Relaxed structures: ScIn2AlO6

In ScIn2AlO6, every In atom was replaced by Ga or Lu. Each began in the structure of ScIn2AlO6, and the atoms and the lattice relaxed within its symmetry.

ScGa2AlO6 (C2/m), unstable to distortion according to a learned potential, relaxed in PBEsol (VASP):
{"group": "C2/m", "cell": {"a": 9.065, "b": 5.36, "c": 4.875, "beta": 121.05}, "sites": [["Al", "2b", 0, 0.5, 0], ["Ga", "4i", 0.2492, 0.5, 0.8109], ["O", "4i", 0.2405, 0.5, 0.4297], ["O", "8j", 0.0917, 0.2599, 0.8586], ["Sc", "2c", 0, 0, 0.5]]}

ScGa2AlO6 (C2/m), unstable to distortion according to a learned potential, relaxed in r2SCAN (VASP):
{"group": "C2/m", "cell": {"a": 9.073, "b": 5.36, "c": 4.875, "beta": 120.86}, "sites": [["Al", "2b", 0, 0.5, 0], ["Ga", "4i", 0.2491, 0.5, 0.8127], ["O", "4i", 0.2391, 0.5, 0.4299], ["O", "8j", 0.0922, 0.2603, 0.8601], ["Sc", "2c", 0, 0, 0.5]]}

ScLu2AlO6 (C2/m), relaxed in HSE06 (VASP):
{"group": "C2/m", "cell": {"a": 9.295, "b": 5.374, "c": 5.324, "beta": 123.06}, "sites": [["Al", "2b", 0, 0.5, 0], ["Lu", "4i", 0.2466, 0, 0.2157], ["O", "4i", 0.2389, 0.5, 0.3616], ["O", "8j", 0.0691, 0.2584, 0.8329], ["Sc", "2c", 0, 0, 0.5]]}

ScLu2AlO6 (C2/m), relaxed in r2SCAN (VASP):
{"group": "C2/m", "cell": {"a": 9.285, "b": 5.371, "c": 5.327, "beta": 123.14}, "sites": [["Al", "2b", 0, 0.5, 0], ["Lu", "4i", 0.2467, 0, 0.2157], ["O", "4i", 0.2382, 0.5, 0.3615], ["O", "8j", 0.0694, 0.2587, 0.8337], ["Sc", "2c", 0, 0, 0.5]]}

ScLu2AlO6 (C2/m), held on the lattice of ScIn2AlO6, relaxed in HSE06 (VASP):
{"group": "C2/m", "cell": {"a": 9.274, "b": 5.459, "c": 5.173, "beta": 122.6}, "sites": [["Al", "2b", 0, 0.5, 0], ["Lu", "4i", 0.2487, 0, 0.2142], ["O", "4i", 0.2393, 0.5, 0.3606], ["O", "8j", 0.069, 0.2595, 0.8319], ["Sc", "2c", 0, 0, 0.5]]}

ScLu2AlO6 (C2/m), held on the lattice of ScIn2AlO6, relaxed in PBEsol (VASP):
{"group": "C2/m", "cell": {"a": 9.274, "b": 5.459, "c": 5.189, "beta": 122.91}, "sites": [["Al", "2b", 0, 0.5, 0], ["Lu", "4i", 0.2488, 0, 0.2135], ["O", "4i", 0.2395, 0.5, 0.3635], ["O", "8j", 0.0703, 0.2592, 0.8332], ["Sc", "2c", 0, 0, 0.5]]}

ScLu2AlO6 (C2/m), held on the lattice of ScIn2AlO6, relaxed in r2SCAN (VASP):
{"group": "C2/m", "cell": {"a": 9.285, "b": 5.464, "c": 5.193, "beta": 122.76}, "sites": [["Al", "2b", 0, 0.5, 0], ["Lu", "4i", 0.2486, 0, 0.2141], ["O", "4i", 0.2386, 0.5, 0.361], ["O", "8j", 0.0694, 0.2598, 0.8329], ["Sc", "2c", 0, 0, 0.5]]}
